Computed properties of V2Sn3SSe9 (P3m1)

V2Sn3SSe9 was built from Ta2Sn3SSe9 (P3m1; itself made from SnSe2 by substitution) by replacing Ta by V.

Structure relaxed by r2SCAN+rVV10 in the program VASP. Relaxed separately: rev-vdW-DF2 (VASP).

Computing times, on virtual CPUs of a shared Intel Xeon server
Method | k-points | One run
r2SCAN+rVV10 (VASP) | 9×9×1 | not given
rev-vdW-DF2 (VASP) | 9×9×1 | not given
PBEsol+DMFT (w2dynamics) | 10×10×1 | 16 min on 8 CPUs
One run is the wall time to compute the 15-atom cell from scratch, at fixed geometry with those k-points, plus any analysis of its bands, orbitals and charges, which differs between methods. DMFT's k-points and times are for primitive cells, which can have fewer atoms, and one run covers its bands and all the iterations of its loop.

A machine-learned potential finds that this structure, once disturbed, distorts and gains at least 11 meV per atom. r2SCAN+rVV10 tends to overstate a metal's moments. The formation energy's elemental references include the S8 molecule. The density of states is a broadened average over interpolated bands, and can be 20% or more from the value at the Fermi level itself. Bulk V2Sn3SSe9 was computed with parallel spins. At its relaxed geometry under rev-vdW-DF2, one antiparallel start ends within 15 meV per magnetic atom, so the true order is left open.

The crystal is trigonal, P3m1 (No. 156), with a = 3.691 Å, c = 30.219 Å. Its sites are S 1b (1/3, 2/3, 0.4572); Se 1c (2/3, 1/3, 0.1429), 1b (1/3, 2/3, 0.0441), 1c (2/3, 1/3, 0.3553), 1b (1/3, 2/3, 0.2503), 1c (2/3, 1/3, 0.5534), 1c (2/3, 1/3, 0.7451), 1b (1/3, 2/3, 0.6470), 1c (2/3, 1/3, 0.9505), 1b (1/3, 2/3, 0.8526); Sn 1a (0, 0, 0.1966), 1a (0, 0, 0.4088), 1a (0, 0, 0.7989); V 1a (0, 0, 0.9973), 1a (0, 0, 0.6001).

Property | Method and value
Formation energy (eV/atom) | r2SCAN+rVV10 gives −0.558, rev-vdW-DF2 gives −0.434
Spin moment per atom (μB) | r2SCAN+rVV10 gives 0.14, rev-vdW-DF2 gives 0.15
Volume per atom (Å³) | r2SCAN+rVV10 gives 23.77, rev-vdW-DF2 gives 23.41
Density of states within 0.4 eV of E_F (states/eV per atom) | r2SCAN+rVV10 gives 0.36, rev-vdW-DF2 gives 0.45

It has no band gap in r2SCAN+rVV10, and the states at the Fermi level are mainly V d and Se p. Dynamical mean-field theory (PBEsol+DMFT in w2dynamics; U = 4.9 eV and J = 0.64 eV on V d; a static U of 3 eV on S p and 3 eV on Se p) describes the paramagnet at 600 K. Such results depend on U and J, and some true Mott insulators stay metals. The paramagnet is a metal whose quasiparticles are damped, so its mass enhancement is rough. It has a mass enhancement of 2.0 and unscreened d moments of up to 1.2 μB.